Relaxed structures: HfZr2N3

Shear strain was applied to HfZr2N3 between [100] and [010]. The strain is the decrease of the right angle between them, in hundredths of a radian. Indices refer to the conventional cell of the ordered crystal (C2/m). On the cubic axes of the simpler crystal in which Zr and Hf aren't told apart, [010] is of the type <110> and [100] is of the type <211>. Only the atoms relaxed in the strained cells.

HfZr2N3 (C2/m), +2.25% shear strain between [100] and [010], relaxed in PBEsol:
{"group": "P-1", "cell": {"a": 5.501, "b": 5.553, "c": 5.557, "alpha": 70.57, "beta": 80.72, "gamma": 60.98}, "sites": [["Hf", "2i", 0.333, 0.8335, 0.5], ["N", "2i", 0.0003, 0.243, 0.2562], ["N", "2i", 0.3378, 0.5812, 0.2557], ["N", "2i", 0.338, 0.0805, 0.7445], ["Zr", "1a", 0, 0, 0], ["Zr", "1g", 0, 0.5, 0.5], ["Zr", "2i", 0.3315, 0.3344, 0.9997]]}

HfZr2N3 (C2/m), +4.5% shear strain between [100] and [010], relaxed in PBEsol:
{"group": "P-1", "cell": {"a": 5.447, "b": 5.554, "c": 5.557, "alpha": 70.57, "beta": 81.0, "gamma": 61.96}, "sites": [["Hf", "2i", 0.333, 0.8334, 0.5001], ["N", "2i", 0.0006, 0.2431, 0.2562], ["N", "2i", 0.3377, 0.5811, 0.2557], ["N", "2i", 0.3381, 0.0803, 0.7446], ["Zr", "1a", 0, 0, 0], ["Zr", "1g", 0, 0.5, 0.5], ["Zr", "2i", 0.3314, 0.3344, 0.9995]]}

HfZr2N3 (C2/m), +6.75% shear strain between [100] and [010], relaxed in PBEsol:
{"group": "P-1", "cell": {"a": 5.393, "b": 5.556, "c": 5.558, "alpha": 70.56, "beta": 81.29, "gamma": 62.94}, "sites": [["Hf", "2i", 0.333, 0.8333, 0.5002], ["N", "2i", 0.0008, 0.2431, 0.2562], ["N", "2i", 0.3375, 0.5811, 0.2556], ["N", "2i", 0.3382, 0.08, 0.7447], ["Zr", "1a", 0, 0, 0], ["Zr", "1g", 0, 0.5, 0.5], ["Zr", "2i", 0.3314, 0.3345, 0.9994]]}
